Pr2Pt3Ni6 (R-3c)

The starting structure is that of Sr2Au6Zn3 (R-3c), with Sr replaced by Pr, Au replaced by Ni, and Zn replaced by Pt.

VASP relaxed the atoms and the lattice in PBE, with PBE PAW potentials (Ni_pv, Pr_3, Pt), a 520 eV cutoff, Gaussian smearing of 0.1 eV and 4×4×4 k-points along the computed cell's own vectors. The spins are collinear and spin–orbit coupling is left out, so no moment has an orbital part. An atom's moment is the part within a sphere round it, so the atoms' moments needn't add up to the cell's.

Computing times, on virtual CPUs of a shared Intel Xeon server
Method | k-points | Work | Runs | Total CPU time
PBE (VASP) | 4×4×4 | 1 cell of 22 atoms, relaxed | 4 | 11 h
A total includes any relaxation, mostly from another method's geometry, and further runs for band edges, spin states, other properties or references, whose cells and meshes can differ.

The 4f electrons of Pr are frozen in the core, as in Pr³⁺, so no computed moment includes theirs. By Hund's rules the free ion has 3.2 μB, from spin and orbit together, and a crystal's field can lower that. The PBE formation energy is against the pure elements, each relaxed by the same method, and has no fitted corrections. In a test on known compounds, such values lay typically 0.05 eV per atom from measured enthalpies, and over 0.18 in one case of ten. It doesn't show whether the crystal is stable against other compounds.

The crystal is trigonal (R-3c). Its 22-atom cell in JSON:
{"lattice_angstrom": [[3.9222, 2.2645, 6.7905], [-3.9222, 2.2645, 6.7905], [0.0, -4.529, 6.7905]], "species": ["Ni", "Ni", "Ni", "Ni", "Ni", "Ni", "Ni", "Ni", "Ni", "Ni", "Ni", "Ni", "Pr", "Pr", "Pr", "Pr", "Pt", "Pt", "Pt", "Pt", "Pt", "Pt"], "fractional": [[0.4984, 0.8522, 0.2104], [0.2104, 0.4984, 0.8522], [0.8522, 0.2104, 0.4984], [0.7104, 0.3522, 0.9984], [0.9984, 0.7104, 0.3522], [0.3522, 0.9984, 0.7104], [0.5016, 0.1478, 0.7896], [0.7896, 0.5016, 0.1478], [0.1478, 0.7896, 0.5016], [0.2896, 0.6478, 0.0016], [0.0016, 0.2896, 0.6478], [0.6478, 0.0016, 0.2896], [0.9031, 0.9031, 0.9031], [0.4031, 0.4031, 0.4031], [0.0969, 0.0969, 0.0969], [0.5969, 0.5969, 0.5969], [0.5491, 0.75, 0.9509], [0.9509, 0.5491, 0.75], [0.75, 0.9509, 0.5491], [0.4509, 0.25, 0.0491], [0.0491, 0.4509, 0.25], [0.25, 0.0491, 0.4509]]}

Spin moments in μB, without the 4f electrons of Pr, in the same order of atoms:
PBE: 0.00 0.00 0.00 0.00 0.00 0.00 0.00 0.00 0.00 0.00 0.00 0.00 0.00 0.00 0.00 0.00 0.00 0.00 0.00 0.00 0.00 0.00

Property | Method and value
Net spin moment of the 22-atom cell, without the 4f electrons of Pr | PBE gives 0.00 μB
Formation energy | PBE gives −0.315 eV/atom
Volume | PBE gives 16.45 Å³ per atom

In PBE the state given has no atom with a moment of 0.1 μB or more, and no gap or one of under 0.1 eV. Its spins started with sizes of 1.5 μB on Ni. The crystal was first relaxed from a start with parallel spins, and two other patterns of signs were then tried at that geometry. Both ended with much the same moments as the first. An order that wasn't tried may lie lower. The relaxation kept the symmetry of the atoms and their starting spins. Any distortions of under 0.02 Å were then averaged out.